Crystal record: PtTa2S2Se4 (C2/m)

The starting structure is a calculated one from the Open Quantum Materials Database.

VASP relaxed the cell in r2SCAN+D3(BJ), with PBE PAW potentials (S, Se, Ta_pv, Pt), a 450 eV cutoff, Gaussian smearing of 0.1 eV. A copy was also relaxed with rev-vdW-DF2 (VASP).

Computing times, on virtual CPUs of a shared Intel Xeon server
Method | k-points | One run
r2SCAN+D3(BJ) (VASP) | 9×9×9 | not given
r2SCAN+D3(BJ) (GPAW) | 9×9×9 | 37 min on 8 CPUs
rev-vdW-DF2 (VASP) | 9×9×9 | not given
r2SCAN-L (VASP) | 9×9×9 | not given
One run is the wall time to compute the 9-atom cell from scratch, at fixed geometry with those k-points, plus any analysis of its bands, orbitals and charges, which differs between methods.

The formation energy's elemental references include the S8 molecule. The density of states is a broadened average over interpolated bands, and can be 20% or more from the value at the Fermi level itself. The k-mesh alone can make changes of about 3% in the density of states, so its trend here is hardly resolved.

Monoclinic, C2/m (No. 12), with a = 12.356 Å, b = 3.336 Å, c = 10.154 Å, β = 114.8°
S 4i (0.2068, 0, 0.1246)
Se 4i (0.0018, 0, 0.2432), 4i (0.3399, 0, 0.4537)
Ta 4i (0.6761, 0, 0.2857)
Pt 2a (0, 0, 0)

Formation energy (eV/atom): r2SCAN+D3(BJ) gives −0.875, rev-vdW-DF2 gives −0.786
Volume per atom (Å³): r2SCAN+D3(BJ) gives 21.10, rev-vdW-DF2 gives 21.09
Density of states at E_F (states/eV per atom): r2SCAN+D3(BJ) gives 0.14, rev-vdW-DF2 gives 0.17

It has no band gap in r2SCAN+D3(BJ).